V2Ag3Au5 (Amm2)

This crystal was derived from VAu4 (I4/mmm) by replacing 37.5% of the Au by Ag in an ordered pattern.

Method
We optimised the atoms and lattice with plane-wave r2SCAN in our DFT code, keeping the symmetry. We then ran PBEsol+SOC (VASP) on the result.

Computing times, on virtual CPUs of a shared AMD EPYC server
Method | k-points | One run
r2SCAN (our DFT code) | 7×7×7 | 3.7 min on 2 CPUs
PBEsol+SOC (VASP) | 7×7×7 | not given
One run is the wall time to compute the 10-atom cell from scratch, at fixed geometry with those k-points, plus any analysis of its bands, orbitals and charges, which differs between methods.

A machine-learned potential finds that this structure, once disturbed, distorts and gains at least 11 meV per atom. r2SCAN tends to overstate a metal's moments. The density of states is a broadened average over interpolated bands, and can be 20% or more from the value at the Fermi level itself. Bulk V2Ag3Au5 was computed with parallel spins. At its relaxed geometry under PBEsol, one antiparallel start ends within 15 meV per magnetic atom, so the true order is left open. That test may not hold for r2SCAN, which finds much larger moments.

Structure
data_V2Ag3Au5
_symmetry_space_group_name_H-M 'Amm2'
_symmetry_Int_Tables_number 38
_cell_length_a 4.111
_cell_length_b 4.104
_cell_length_c 20.172
_cell_angle_alpha 90
_cell_angle_beta 90
_cell_angle_gamma 90
loop_
_atom_site_label
_atom_site_fract_x
_atom_site_fract_y
_atom_site_fract_z
V1 0 0 0.9998
V2 0.5 0 0.5002
Ag1 0 0 0.1991
Au1 0.5 0 0.698
Au2 0.5 0 0.3008
Au3 0 0 0.8013
Au4 0 0 0.4098
Ag2 0.5 0 0.9014
Au5 0.5 0 0.0906
Ag3 0 0 0.5989

Properties
Property | r2SCAN | PBEsol+SOC
Formation energy (eV/atom) | 0.007 | n/a
Spin moment per atom (μB) | 0.49 | 0.33
Volume per atom (Å³) | 17.02 | n/a
Density of states within 0.4 eV of E_F (states/eV per atom) | 0.51 | 0.75

It has no band gap in r2SCAN. AM05 in the program VASP disagrees on the spin moment per atom, giving 0.02 μB.

Stability
At 0 K, r2SCAN finds no imaginary vibration at the zone centre, though the machine-learned potential SevenNet-0 finds it unstable, with imaginary vibration at the zone centre (down to 64i cm⁻¹).